Computed properties of ZrPt2In5 (I4/mmm)

ZrPt2In5 was derived from ZrNi2Al5 (I4/mmm) by replacing Al by In, then replacing Ni by Pt.

How was it computed?
The geometry is from PBEsol (VASP, 450 eV cutoff) under symmetry constraints. Single-point runs followed with r2SCAN (GPAW). Values from the machine-learned potential PET-OMat-S follow a separate relaxation.

Computing times, on virtual CPUs of a shared Intel Xeon server
Method | k-points | One run
PBEsol (VASP) | 9×9×9 | not given
r2SCAN (GPAW) | 9×9×9 | 20 min on 8 CPUs
rMS-RPBEl (VASP) | 9×9×9 | not given
PET-OMat-S | n/a | under 1 s on 1 CPU
One run is the wall time to compute the 8-atom cell from scratch, at fixed geometry with those k-points, plus any analysis of its bands, orbitals and charges, which differs between methods.

The density of states is a broadened average over interpolated bands, and can be 20% or more from the value at the Fermi level itself.

What does the calculation predict?
Property | Method and value
Formation energy (eV/atom) | PBEsol gives −0.354, PET-OMat-S gives −0.315
Volume per atom (Å³) | PBEsol gives 19.69, PET-OMat-S gives 20.69
Bulk modulus (GPa) | PET-OMat-S gives 85
Density of states at E_F (states/eV per atom) | PBEsol gives 0.31, r2SCAN gives 0.24

It has no band gap in PBEsol.

What is known of its stability?
At 0 K, PET-OMat-S finds no imaginary vibration in a supercell of 32 atoms.

Where are the atoms?
Tetragonal, I4/mmm (No. 139), with a = 4.431 Å, c = 16.048 Å
In 2b (0, 0, 1/2), 8g (0, 1/2, 0.1409)
Pt 4e (0, 0, 0.2410)
Zr 2a (0, 0, 0)